Orthorhombic Sn2PI from first principles

Sn2PI was derived from Sn2PBr (Amm2; itself made from SnSe by substitution) by replacing Br by I.

The geometry is from rev-vdW-DF2 (VASP, 450 eV cutoff) under symmetry constraints.

Computing times, on virtual CPUs of a shared server
Method | k-points | One run
rev-vdW-DF2 (VASP) | 9×10×10 | 3.1 min on 2 CPUs
One run is the wall time to compute the 4-atom cell from scratch, at fixed geometry with those k-points, plus any analysis of its bands, orbitals and charges, which differs between methods.

A machine-learned potential finds that this structure, once disturbed, distorts and gains at least 71 meV per atom. The density of states is a broadened average over interpolated bands, and can be 20% or more from the value at the Fermi level itself. The orbitals' densities at the program's own Fermi level add up to more than the rev-vdW-DF2 density of states. Two such values in three are over 10% too low, and some by half. The formation energy's elemental references include the I2 molecule and orthorhombic P.

data_Sn2PI
_symmetry_space_group_name_H-M 'Amm2'
_symmetry_Int_Tables_number 38
_cell_length_a 4.379
_cell_length_b 4.394
_cell_length_c 12.443
_cell_angle_alpha 90
_cell_angle_beta 90
_cell_angle_gamma 90
loop_
_atom_site_label
_atom_site_fract_x
_atom_site_fract_y
_atom_site_fract_z
P1 0.5 0 0.3577
I1 0 0 0.6132
Sn1 0 0 0.8728
Sn2 0.5 0 0.1563

Property | rev-vdW-DF2
Formation energy (eV/atom) | −0.073
Volume per atom (Å³) | 29.93
Density of states at E_F (states/eV per atom) | 0.04

It has no band gap in rev-vdW-DF2.